Relaxed structures: TiNiGe

Films of TiNiGe with (010) faces were cut to different thicknesses. Each has the bulk's composition, and bare surfaces. Indices refer to the conventional cell of the ordered crystal (Pnma). The in-plane lattice was held at the bulk's, and all atoms relaxed.

The (010) surface of TiNiGe (Pnma), 3.8 Å film, relaxed in r2SCAN (VASP):
12
Lattice="7.0967 0 0 0 6.2311 0 0 0 14.8782" pbc="T T F"
Ge 3.913 1.363 6.235
Ge 6.732 4.478 6.235
Ni 6.513 1.89 6.418
Ni 4.132 5.005 6.418
Ti 1.602 0.015 7.014
Ti 1.946 3.131 7.014
Ti 5.15 3.1 7.865
Ti 5.495 6.216 7.865
Ni 2.964 1.226 8.46
Ni 0.584 4.341 8.46
Ge 0.365 1.753 8.643
Ge 3.184 4.868 8.643

The (010) surface of TiNiGe (Pnma), 3.8 Å film, relaxed in PBE (Quantum ESPRESSO):
12
Lattice="7.1643 0 0 0 6.2542 0 0 0 14.8782" pbc="T T F"
Ge 3.952 1.369 6.215
Ge 6.794 4.496 6.215
Ni 6.589 1.875 6.411
Ni 4.158 5.002 6.411
Ti 1.628 0.024 7.007
Ti 1.954 3.151 7.007
Ti 5.21 3.103 7.871
Ti 5.536 6.23 7.871
Ni 3.006 1.253 8.467
Ni 0.576 4.38 8.467
Ge 0.37 1.758 8.663
Ge 3.212 4.886 8.663

The (010) surface of TiNiGe (Pnma), 5.6 Å film, relaxed in PBE (Quantum ESPRESSO):
18
Lattice="7.1643 0 0 0 6.2542 0 0 0 16.7564" pbc="T T F"
Ge 4.053 1.335 6.226
Ge 6.693 4.462 6.226
Ni 6.361 2.052 6.504
Ni 4.385 5.179 6.504
Ti 1.581 0.051 6.64
Ti 2.001 3.179 6.64
Ni 3 1.233 8.378
Ge 0.579 1.8 8.378
Ti 5.06 3.09 8.378
Ni 0.582 4.36 8.378
Ge 3.003 4.928 8.378
Ti 5.686 6.217 8.378
Ti 1.581 0.051 10.116
Ti 2.001 3.179 10.116
Ni 6.361 2.052 10.252
Ni 4.385 5.179 10.252
Ge 4.053 1.335 10.53
Ge 6.693 4.462 10.53

The (010) surface of TiNiGe (Pnma), 7.5 Å film, relaxed in r2SCAN (VASP):
24
Lattice="7.0967 0 0 0 6.2311 0 0 0 18.6346" pbc="T T F"
Ge 4.084 1.46 6.29
Ge 6.561 4.576 6.29
Ti 1.92 3.067 6.578
Ti 1.628 6.183 6.578
Ni 6.444 2.193 6.674
Ni 4.201 5.308 6.674
Ti 5.694 0.11 8.219
Ti 4.951 3.226 8.219
Ni 3.075 0.875 8.404
Ge 0.801 1.581 8.42
Ni 0.474 3.99 8.404
Ge 2.747 4.697 8.42
Ge 4.35 1.534 10.215
Ni 6.623 2.241 10.23
Ge 6.295 4.65 10.215
Ni 4.022 5.356 10.23
Ti 2.145 3.006 10.416
Ti 1.403 6.121 10.416
Ni 2.896 0.923 11.96
Ni 0.653 4.039 11.96
Ti 5.468 0.048 12.057
Ti 5.177 3.164 12.057
Ge 0.535 1.655 12.345
Ge 3.013 4.771 12.345

The (010) surface of TiNiGe (Pnma), 7.5 Å film, relaxed in PBE (Quantum ESPRESSO):
24
Lattice="7.1643 0 0 0 6.2542 0 0 0 18.6346" pbc="T T F"
Ge 4.143 1.476 6.248
Ge 6.603 4.603 6.248
Ti 1.963 3.056 6.577
Ti 1.619 6.183 6.577
Ni 6.535 2.187 6.664
Ni 4.211 5.314 6.664
Ti 5.766 0.126 8.199
Ti 4.981 3.253 8.199
Ni 3.127 0.876 8.384
Ge 0.836 1.576 8.43
Ni 0.455 4.003 8.384
Ge 2.746 4.703 8.43
Ge 4.418 1.552 10.204
Ge 6.328 4.679 10.204
Ni 6.709 2.251 10.251
Ni 4.037 5.378 10.251
Ti 2.183 3.001 10.435
Ti 1.399 6.128 10.435
Ni 2.953 0.941 11.97
Ni 0.629 4.068 11.97
Ti 5.545 0.071 12.058
Ti 5.201 3.199 12.058
Ge 0.561 1.651 12.386
Ge 3.021 4.778 12.386
